CoPtCu3Al3 (P4mm)

CoPtCu3Al3 was built from CoPtNi3Al3 (P4mm; itself made from NiAl by substitution) by replacing Ni by Cu.

How was it computed?
The geometry is from r2SCAN (our DFT code, 500 eV cutoff) under symmetry constraints. Single-point runs followed with PBEsol+SOC (VASP). Values from PBEsol (our DFT code) follow a separate relaxation.

Computing times, on virtual CPUs of a shared AMD EPYC server
Method | k-points | One run
r2SCAN (our DFT code) | 12×12×3 | 2.6 min on 1 CPU
PBEsol (our DFT code) | 12×12×3 | 67 s on 1 CPU
PBEsol+SOC (VASP) | 12×12×3 | not given
MS2 (VASP) | 12×12×3 | not given
PBEsol+DMFT (w2dynamics) | 14×14×4 | not given
One run is the wall time to compute the 8-atom cell from scratch, at fixed geometry with those k-points, plus any analysis of its bands, orbitals and charges, which differs between methods. DMFT's k-points and times are for primitive cells, which can have fewer atoms, and one run covers its bands and all the iterations of its loop.

r2SCAN tends to overstate a metal's moments. Bulk CoPtCu3Al3 was computed with parallel spins. At its relaxed geometry under PBEsol, one antiparallel start ends within 15 meV per magnetic atom, so the true order is left open. That test may not hold for r2SCAN, which finds much larger moments.

Where are the atoms?
The crystal is tetragonal (P4mm). Its primitive cell in fractional coordinates:
a, b, c = 2.943, 2.943, 11.62 Å; α, β, γ = 90°, 90°, 90°
Al 0.5 0.5 0.3766
Al 0.5 0.5 0.6351
Al 0.5 0.5 0.8665
Co 0 0 0.7491
Cu 0 0 0.9858
Cu 0 0 0.2595
Cu 0 0 0.5047
Pt 0.5 0.5 0.1228

What does the calculation predict?
Formation energy (eV/atom): r2SCAN gives −0.345, PBEsol gives −0.338
Spin moment per atom (μB): r2SCAN gives 0.09, PBEsol gives 0.07, PBEsol+SOC gives 0.07
Volume per atom (Å³): r2SCAN gives 12.58, PBEsol gives 12.48
Bulk modulus (GPa): r2SCAN gives 165, PBEsol gives 166

It has no band gap in r2SCAN. The force field EAM has no result, as it relaxes the crystal to another structure. Dynamical mean-field theory (PBEsol+DMFT in w2dynamics; U = 7.3 eV and J = 0.88 eV on Co d) describes the paramagnet at 600 K. Such results depend on U and J. The paramagnet is a Fermi liquid. It has a mass enhancement of 1.4 and no large unscreened d moment.

What is known of its stability?
At 0 K, PBEsol finds no imaginary vibration at the zone centre, though the machine-learned potential MACE-MPA-0 finds it unstable, with imaginary vibration in a supercell of 32 atoms (down to 53i cm⁻¹).